Relaxed structures: P3N5

In P3N5, every P atom was replaced by As, Sb or Bi. Each began in the structure of P3N5, and the atoms and the lattice relaxed within its symmetry.

As3N5 (Imm2), relaxed in r2SCAN (VASP):
{"group": "Imm2", "cell": {"a": 2.84, "b": 13.723, "c": 4.665}, "sites": [["As", "2a", 0, 0, 0.6763], ["As", "4d", 0, 0.3192, 0.5556], ["N", "2b", 0, 0.5, 0.9583], ["N", "4d", 0, 0.1053, 0.9111], ["N", "4d", 0, 0.2172, 0.2985]]}

As3N5 (Imm2), relaxed in LDA (CP2K):
{"group": "Imm2", "cell": {"a": 2.834, "b": 13.528, "c": 4.58}, "sites": [["As", "2a", 0, 0, 0.6639], ["As", "4d", 0, 0.3207, 0.5636], ["N", "2b", 0, 0.5, 0.9409], ["N", "4d", 0, 0.106, 0.9031], ["N", "4d", 0, 0.2137, 0.3133]]}

Sb3N5 (Imm2), unstable to distortion according to a learned potential, relaxed in r2SCAN (VASP):
{"group": "Imm2", "cell": {"a": 3.161, "b": 13.757, "c": 4.951}, "sites": [["N", "2a", 0, 0, 0.1134], ["N", "4d", 0, 0.2931, 0.6588], ["N", "4d", 0, 0.3924, 0.1057], ["Sb", "2b", 0, 0.5, 0.3726], ["Sb", "4d", 0, 0.1738, 0.4101]]}

Sb3N5 (Imm2), unstable to distortion according to a learned potential, relaxed in PBEsol (VASP) (doubtful: it relaxed to a cell whose proportions differ from the given one's by over 8%):
{"group": "Imm2", "cell": {"a": 3.208, "b": 12.87, "c": 4.976}, "sites": [["N", "2a", 0, 0, 0.8572], ["N", "4d", 0, 0.3023, 0.3622], ["N", "4d", 0, 0.3891, 0.8861], ["Sb", "2b", 0, 0.5, 0.6037], ["Sb", "4d", 0, 0.1697, 0.6037]]}

Sb3N5 (Imm2), unstable to distortion according to a learned potential, relaxed in LDA (CP2K) (doubtful: it relaxed to a cell whose proportions differ from the given one's by over 8%):
{"group": "Imm2", "cell": {"a": 3.214, "b": 12.829, "c": 4.971}, "sites": [["N", "2b", 0, 0.5, 0.14], ["N", "4d", 0, 0.1117, 0.1155], ["N", "4d", 0, 0.197, 0.638], ["Sb", "2a", 0, 0, 0.395], ["Sb", "4d", 0, 0.3302, 0.3967]]}

Bi3N5 (Imm2), unstable to distortion according to a learned potential, relaxed in r2SCAN (VASP):
{"group": "Imm2", "cell": {"a": 3.452, "b": 13.141, "c": 5.306}, "sites": [["Bi", "2b", 0, 0.5, 0.5949], ["Bi", "4d", 0, 0.1691, 0.6106], ["N", "2a", 0, 0, 0.8496], ["N", "4d", 0, 0.3096, 0.3733], ["N", "4d", 0, 0.3822, 0.8763]]}

Bi3N5 (Imm2), unstable to distortion according to a learned potential, relaxed in PBEsol (VASP):
{"group": "Imm2", "cell": {"a": 3.48, "b": 12.862, "c": 5.315}, "sites": [["Bi", "2a", 0, 0, 0.5885], ["Bi", "4d", 0, 0.3312, 0.6145], ["N", "2b", 0, 0.5, 0.8427], ["N", "4d", 0, 0.121, 0.8732], ["N", "4d", 0, 0.187, 0.379]]}

Bi3N5 (Imm2), unstable to distortion according to a learned potential, relaxed in LDA (CP2K):
{"group": "Imm2", "cell": {"a": 3.489, "b": 12.793, "c": 5.308}, "sites": [["Bi", "2a", 0, 0, 0.4095], ["Bi", "4d", 0, 0.3311, 0.3849], ["N", "2b", 0, 0.5, 0.1558], ["N", "4d", 0, 0.1229, 0.1295], ["N", "4d", 0, 0.1867, 0.6207]]}

As3N5 (Imm2), held on the lattice of P3N5, relaxed in r2SCAN (VASP):
{"group": "Imm2", "cell": {"a": 2.611, "b": 12.899, "c": 4.42}, "sites": [["As", "2b", 0, 0.5, 0.3614], ["As", "4d", 0, 0.1763, 0.421], ["N", "2a", 0, 0, 0.111], ["N", "4d", 0, 0.293, 0.6557], ["N", "4d", 0, 0.3954, 0.1048]]}

As3N5 (Imm2), held on the lattice of P3N5, relaxed in PBEsol (VASP):
{"group": "Imm2", "cell": {"a": 2.618, "b": 12.914, "c": 4.41}, "sites": [["As", "2a", 0, 0, 0.6331], ["As", "4d", 0, 0.3244, 0.5827], ["N", "2b", 0, 0.5, 0.8779], ["N", "4d", 0, 0.1048, 0.8926], ["N", "4d", 0, 0.2055, 0.3516]]}

As3N5 (Imm2), held on the lattice of P3N5, relaxed in LDA (CP2K):
{"group": "Imm2", "cell": {"a": 2.609, "b": 12.816, "c": 4.357}, "sites": [["As", "2a", 0, 0, 0.6326], ["As", "4d", 0, 0.3247, 0.5832], ["N", "2b", 0, 0.5, 0.8803], ["N", "4d", 0, 0.105, 0.8914], ["N", "4d", 0, 0.2055, 0.3513]]}
